Relaxed structures: AgSbSeTe

In strained AgSbSeTe, one Se atom in 9 was replaced by Cl or I. All runs used one cell of 36 atoms, in which the atoms and the lattice normal to the strained plane relaxed.

AgSbSeTe (P3m1), under -2% of biaxial strain in the (0001) plane, relaxed in PBE (VASP):
{"group": "P3m1", "cell": {"a": 4.151, "c": 7.093}, "sites": [["Ag", "1a", 0, 0, 0.4872], ["Sb", "1a", 0, 0, 0.0153], ["Se", "1b", "1/3", "2/3", 0.2531], ["Te", "1c", "2/3", "1/3", 0.7444]]}

Cl substituting for Se in AgSbSeTe (P3m1), under -2% of biaxial strain in the (0001) plane, 1 in 9, relaxed in PBE (VASP):
{"group": "R3m", "cell": {"a": 12.452, "c": 21.634}, "sites": [["Ag", "9b", 0.2157, 0.4315, 0.6127], ["Ag", "9b", 0.2166, 0.1083, 0.2833], ["Ag", "9b", 0.2182, 0.1091, 0.6166], ["Cl", "3a", 0, 0, 0.9945], ["Sb", "9b", 0.2192, 0.4385, 0.1061], ["Sb", "9b", 0.2203, 0.4407, 0.4377], ["Sb", "9b", 0.2216, 0.4431, 0.7797], ["Se", "3a", 0, 0, 0.3527], ["Se", "3a", 0, 0, 0.6761], ["Se", "18c", 0.0121, 0.341, 0.7], ["Te", "9b", 0.097, 0.5485, 0.871], ["Te", "9b", 0.1061, 0.553, 0.5276], ["Te", "9b", 0.1075, 0.5538, 0.1911]]}

I substituting for Se in AgSbSeTe (P3m1), under -2% of biaxial strain in the (0001) plane, 1 in 9, relaxed in PBE (VASP):
{"group": "R3m", "cell": {"a": 12.452, "c": 22.044}, "sites": [["Ag", "9b", 0.2049, 0.4097, 0.6144], ["Ag", "9b", 0.2142, 0.1071, 0.2818], ["Ag", "9b", 0.2161, 0.108, 0.6121], ["I", "3a", 0, 0, 0], ["Sb", "9b", 0.2166, 0.4331, 0.7835], ["Sb", "9b", 0.218, 0.4361, 0.1038], ["Sb", "9b", 0.221, 0.1105, 0.7721], ["Se", "3a", 0, 0, 0.3477], ["Se", "3a", 0, 0, 0.6679], ["Se", "18c", 0.0109, 0.3346, 0.7029], ["Te", "9b", 0.0947, 0.5474, 0.8692], ["Te", "9b", 0.1071, 0.5536, 0.1867], ["Te", "9b", 0.1076, 0.5538, 0.532]]}
